Relaxed structures: Ba3Sn2O7

Biaxial strain was applied to Ba3Sn2O7 in the (100) plane. Positive strain is tensile. Indices refer to the conventional cell of the ordered crystal (Cmmm). The atoms and the rest of the lattice relaxed, so that the only stress is the imposed one.

Ba3Sn2O7 (Cmmm), relaxed in PBEsol (VASP):
{"group": "Cmmm", "cell": {"a": 4.157, "b": 22.042, "c": 4.065}, "sites": [["Ba", "2a", 0, 0, 0], ["Ba", "4i", 0, 0.1803, 0], ["O", "2c", 0, 0.5, 0.5], ["O", "4i", 0, 0.4063, 0], ["O", "4j", 0, 0.093, 0.5], ["O", "4j", 0, 0.3123, 0.5], ["Sn", "4j", 0, 0.4053, 0.5]]}

Ba3Sn2O7 (Cmmm), -0.8% biaxial strain in the (100) plane, relaxed in HSE06 (VASP):
{"group": "Cmmm", "cell": {"a": 4.149, "b": 22.666, "c": 4.04}, "sites": [["Ba", "2a", 0, 0, 0], ["Ba", "4i", 0, 0.1769, 0], ["O", "2c", 0, 0.5, 0.5], ["O", "4i", 0, 0.4089, 0], ["O", "4j", 0, 0.0911, 0.5], ["O", "4j", 0, 0.3176, 0.5], ["Sn", "4j", 0, 0.4078, 0.5]]}

Ba3Sn2O7 (Cmmm), -0.8% biaxial strain in the (100) plane, relaxed in PBEsol (VASP):
{"group": "Cmmm", "cell": {"a": 4.172, "b": 21.866, "c": 4.033}, "sites": [["Ba", "2a", 0, 0, 0], ["Ba", "4i", 0, 0.1818, 0], ["O", "2c", 0, 0.5, 0.5], ["O", "4i", 0, 0.4057, 0], ["O", "4j", 0, 0.0938, 0.5], ["O", "4j", 0, 0.3107, 0.5], ["Sn", "4j", 0, 0.4045, 0.5]]}

Ba3Sn2O7 (Cmmm), -0.8% biaxial strain in the (100) plane, relaxed in r2SCAN (VASP):
{"group": "Cmmm", "cell": {"a": 4.182, "b": 22.085, "c": 4.042}, "sites": [["Ba", "2a", 0, 0, 0], ["Ba", "4i", 0, 0.1817, 0], ["O", "2c", 0, 0.5, 0.5], ["O", "4i", 0, 0.4063, 0], ["O", "4j", 0, 0.0934, 0.5], ["O", "4j", 0, 0.3123, 0.5], ["Sn", "4j", 0, 0.4053, 0.5]]}

Ba3Sn2O7 (Cmmm), -1.6% biaxial strain in the (100) plane, relaxed in HSE06 (VASP):
{"group": "Cmmm", "cell": {"a": 4.163, "b": 22.484, "c": 4.008}, "sites": [["Ba", "2a", 0, 0, 0], ["Ba", "4i", 0, 0.1786, 0], ["O", "2c", 0, 0.5, 0.5], ["O", "4i", 0, 0.4082, 0], ["O", "4j", 0, 0.092, 0.5], ["O", "4j", 0, 0.3159, 0.5], ["Sn", "4j", 0, 0.407, 0.5]]}

Ba3Sn2O7 (Cmmm), -1.6% biaxial strain in the (100) plane, relaxed in PBEsol (VASP):
{"group": "Cmmm", "cell": {"a": 4.189, "b": 21.689, "c": 4.0}, "sites": [["Ba", "2a", 0, 0, 0], ["Ba", "4i", 0, 0.1832, 0], ["O", "2c", 0, 0.5, 0.5], ["O", "4i", 0, 0.405, 0], ["O", "4j", 0, 0.0946, 0.5], ["O", "4j", 0, 0.3091, 0.5], ["Sn", "4j", 0, 0.4038, 0.5]]}

Ba3Sn2O7 (Cmmm), -1.6% biaxial strain in the (100) plane, relaxed in r2SCAN (VASP):
{"group": "Cmmm", "cell": {"a": 4.2, "b": 21.907, "c": 4.009}, "sites": [["Ba", "2a", 0, 0, 0], ["Ba", "4i", 0, 0.1831, 0], ["O", "2c", 0, 0.5, 0.5], ["O", "4i", 0, 0.4057, 0], ["O", "4j", 0, 0.0942, 0.5], ["O", "4j", 0, 0.3108, 0.5], ["Sn", "4j", 0, 0.4046, 0.5]]}

Ba3Sn2O7 (Cmmm), -2.4% biaxial strain in the (100) plane, relaxed in HSE06 (VASP):
{"group": "Cmmm", "cell": {"a": 4.178, "b": 22.301, "c": 3.975}, "sites": [["Ba", "2a", 0, 0, 0], ["Ba", "4i", 0, 0.1803, 0], ["O", "2c", 0, 0.5, 0.5], ["O", "4i", 0, 0.4074, 0], ["O", "4j", 0, 0.0929, 0.5], ["O", "4j", 0, 0.3142, 0.5], ["Sn", "4j", 0, 0.4061, 0.5]]}

Ba3Sn2O7 (Cmmm), -2.4% biaxial strain in the (100) plane, relaxed in PBEsol (VASP):
{"group": "Cmmm", "cell": {"a": 4.208, "b": 21.513, "c": 3.968}, "sites": [["Ba", "2a", 0, 0, 0], ["Ba", "4i", 0, 0.1846, 0], ["O", "2c", 0, 0.5, 0.5], ["O", "4i", 0, 0.4044, 0], ["O", "4j", 0, 0.0953, 0.5], ["O", "4j", 0, 0.3077, 0.5], ["Sn", "4j", 0, 0.4031, 0.5]]}

Ba3Sn2O7 (Cmmm), -2.4% biaxial strain in the (100) plane, relaxed in r2SCAN (VASP):
{"group": "Cmmm", "cell": {"a": 4.219, "b": 21.729, "c": 3.977}, "sites": [["Ba", "2a", 0, 0, 0], ["Ba", "4i", 0, 0.1844, 0], ["O", "2c", 0, 0.5, 0.5], ["O", "4i", 0, 0.4051, 0], ["O", "4j", 0, 0.0949, 0.5], ["O", "4j", 0, 0.3094, 0.5], ["Sn", "4j", 0, 0.4039, 0.5]]}

Ba3Sn2O7 (Cmmm), -2.4% biaxial strain in the (100) plane, other dimensions held, relaxed in HSE06 (VASP):
{"group": "Cmmm", "cell": {"a": 4.136, "b": 22.301, "c": 3.975}, "sites": [["Ba", "2a", 0, 0, 0], ["Ba", "4i", 0, 0.1807, 0], ["O", "2c", 0, 0.5, 0.5], ["O", "4i", 0, 0.4072, 0], ["O", "4j", 0, 0.0929, 0.5], ["O", "4j", 0, 0.3139, 0.5], ["Sn", "4j", 0, 0.406, 0.5]]}

Ba3Sn2O7 (Cmmm), -2.4% biaxial strain in the (100) plane, other dimensions held, relaxed in PBEsol (VASP):
{"group": "Cmmm", "cell": {"a": 4.157, "b": 21.513, "c": 3.968}, "sites": [["Ba", "2a", 0, 0, 0], ["Ba", "4i", 0, 0.1849, 0], ["O", "2c", 0, 0.5, 0.5], ["O", "4i", 0, 0.4042, 0], ["O", "4j", 0, 0.0952, 0.5], ["O", "4j", 0, 0.3075, 0.5], ["Sn", "4j", 0, 0.403, 0.5]]}

Ba3Sn2O7 (Cmmm), -2.4% biaxial strain in the (100) plane, other dimensions held, relaxed in r2SCAN (VASP):
{"group": "Cmmm", "cell": {"a": 4.167, "b": 21.729, "c": 3.977}, "sites": [["Ba", "2a", 0, 0, 0], ["Ba", "4i", 0, 0.1847, 0], ["O", "2c", 0, 0.5, 0.5], ["O", "4i", 0, 0.4049, 0], ["O", "4j", 0, 0.0948, 0.5], ["O", "4j", 0, 0.3092, 0.5], ["Sn", "4j", 0, 0.4038, 0.5]]}
